Crystal record: Zn3HgSTe3 (Pmm2)

This crystal was modelled from Hg4STe3 (Pmm2; itself made from Hg2SSe by substitution) by replacing 75% of the Hg by Zn in an ordered pattern.

Our DFT code relaxed the cell in PBEsol, with our DFT code's soft PAW datasets, plane waves to 420 eV, Gaussian smearing of 0.02 eV. That geometry also served for PBE (VASP). A copy was also relaxed with the machine-learned potential SevenNet-l3i5.

Computing times, on virtual CPUs of a shared Intel Xeon (Granite Rapids) server
Method | k-points | One run
PBEsol (our DFT code) | 6×3×5 | 2 min on 1 CPU
PBE (VASP) | 6×3×5 | not given
SevenNet-l3i5 | n/a | under 1 s on 1 CPU
One run is the wall time to compute the 8-atom cell from scratch, at fixed geometry with those k-points, plus any analysis of its bands, orbitals and charges, which differs between methods.

Spin-orbit coupling is left out of the properties listed below, though the crystal holds Hg and Te. The formation energy's elemental references include the S8 molecule.

The crystal is orthorhombic (Pmm2). Its primitive cell in extended XYZ format, in Å:
8
Lattice="4.2679 0 0 0 8.462 0 0 0 6.0022" pbc="T T T"
S 2.134 4.231 5.819
Te 2.134 0 0.034
Te 0 6.357 3.075
Te 0 2.105 3.075
Zn 0 0 1.554
Zn 2.134 6.213 4.586
Zn 2.134 2.249 4.586
Hg 0 4.231 1.28

Hg has 2 S at 2.59 and 2 Te at 2.78 Å.

At 0 K, PBEsol finds no imaginary vibration at the zone centre. Its PBEsol energy of mixing from Hg4STe3 and Zn4STe3 in the Pmm2 structure is +10 meV/atom.

Property | Method and value
Band gap (eV) | PBEsol gives 0.50, PBE gives 0.59
Formation energy (eV/atom) | PBEsol gives −0.380, SevenNet-l3i5 gives −0.422
Volume per atom (Å³) | PBEsol gives 27.10, SevenNet-l3i5 gives 28.75
Bulk modulus (GPa) | PBEsol gives 52, SevenNet-l3i5 gives 46
Harmonic-mean electron mass (m_e) | PBEsol gives 0.056, PBE gives 0.064
Harmonic-mean hole mass (m_e) | PBEsol gives 0.13, PBE gives 0.14
Shear modulus (GPa) | PBEsol gives 22, SevenNet-l3i5 gives 18

In PBEsol the gap is direct; the valence edge is mainly Te p; the conduction edge is mainly Zn s, Hg s and Te s.